Triclinic TaNbP2 from first principles

This crystal was modelled from TaNbP2 (C2; itself made from NbP by substitution) by rearranging the Nb and Ta atoms into a pattern of space group P1.

PBE: plane-wave DFT (Quantum ESPRESSO), gave the structure
PET-OMat-S: machine-learned potential, relaxed for itself

Computing times, on virtual CPUs of a shared server
Method | k-points | One run
PBE (Quantum ESPRESSO) | 6×6×4 | 19 min on 16 CPUs
r2SCAN (GPAW) | 6×6×4 | not given
HSE06 (VASP) | 4×4×2 | not given
PET-OMat-S | n/a | under 1 s on 1 CPU
One run is the wall time to compute the 12-atom cell from scratch, at fixed geometry with those k-points, plus any analysis of its bands, orbitals and charges, which differs between methods.

The formation energy's elemental references include orthorhombic P.

Formation energy (eV/atom): PBE gives −1.001, PET-OMat-S gives −0.954
Volume per atom (Å³): PBE gives 15.95, PET-OMat-S gives 16.04
Bulk modulus (GPa): PET-OMat-S gives 198

At 0 K, PET-OMat-S finds no imaginary vibration in a supercell of 48 atoms.

The crystal is triclinic (P1). Its primitive cell in extended XYZ format, in Å:
12
Lattice="2.3623 -5.7168 -0.0014 2.3616 5.7165 -0.0013 -2.3664 0.0002 7.0877" pbc="T T T"
P -1.194 -0.957 5.904
P 2.356 1.901 4.72
P 1.174 -0.959 3.541
P 2.352 -3.82 2.359
P 3.539 -0.953 1.177
P -0.01 1.904 7.085
Nb -0.005 0.952 4.724
Nb 1.172 3.811 3.54
Nb 1.179 -1.903 1.178
Ta 2.349 0.954 2.358
Ta 1.168 -1.9 5.904
Ta -0.009 -4.759 7.084

Ta has 6 P at 2.54 to 2.55 Å; Nb has 6 P at 2.54 to 2.55 Å.